Relaxed structures: KSnAs

The outermost plane of As on both faces of a (10-10) film of KSnAs was replaced by P, Sb or Bi. The film has 12 atoms in its cell. They relaxed, at the in-plane lattice that an earlier step gave it.

A (10-10) film of KSnAs, about 7 Å thick, relaxed in PBEsol (GPAW):
12
Lattice="4.0992 0 0 0 12.6918 0 0 0 18.9284" pbc="T T F"
K 0 6.773 6.398
As 0 9.987 6.529
Sn 2.05 9.118 8.012
Sn 2.05 2.814 8.372
K 0 12.575 8.36
As 0 4.547 8.627
As 2.05 10.893 10.301
K 2.05 6.23 10.569
Sn 0 9.16 10.556
Sn 0 2.772 10.916
As 2.05 3.641 12.4
K 2.05 0.427 12.53

A (10-10) film of KSnAs, about 7 Å thick, with P for the outermost As, relaxed in PBEsol (GPAW):
12
Lattice="4.0992 0 0 0 12.6918 0 0 0 19.1365" pbc="T T F"
K 0 6.838 6.496
P 0 9.953 6.816
Sn 2.05 9.123 8.183
Sn 2.05 2.81 8.397
K 0 12.549 8.485
As 0 4.542 8.656
As 2.05 10.888 10.481
K 2.05 6.203 10.651
Sn 0 9.156 10.74
Sn 0 2.777 10.954
P 2.05 3.608 12.32
K 2.05 0.492 12.641

A (10-10) film of KSnAs, about 7 Å thick, with Sb for the outermost As, relaxed in PBEsol (GPAW):
12
Lattice="4.0992 0 0 0 12.6918 0 0 0 19.1365" pbc="T T F"
Sb 0 10.018 6.281
K 0 6.634 6.521
Sn 2.05 9.086 7.996
K 0 12.649 8.377
Sn 2.05 2.85 8.632
As 0 4.578 8.904
As 2.05 10.924 10.232
Sn 0 9.195 10.505
K 2.05 6.303 10.76
Sn 0 2.74 11.141
K 2.05 0.288 12.615
Sb 2.05 3.672 12.856

A (10-10) film of KSnAs, about 7 Å thick, with Bi for the outermost As, relaxed in PBEsol (GPAW):
12
Lattice="4.0992 0 0 0 12.6918 0 0 0 19.1365" pbc="T T F"
Bi 0 9.955 6.089
K 0 6.529 6.568
Sn 2.05 9.018 8.092
K 0 0.014 8.201
Sn 2.05 2.971 8.494
As 0 4.637 9.074
As 2.05 10.983 10.063
Sn 0 9.316 10.643
K 2.05 6.36 10.935
Sn 0 2.672 11.045
K 2.05 0.183 12.569
Bi 2.05 3.609 13.048
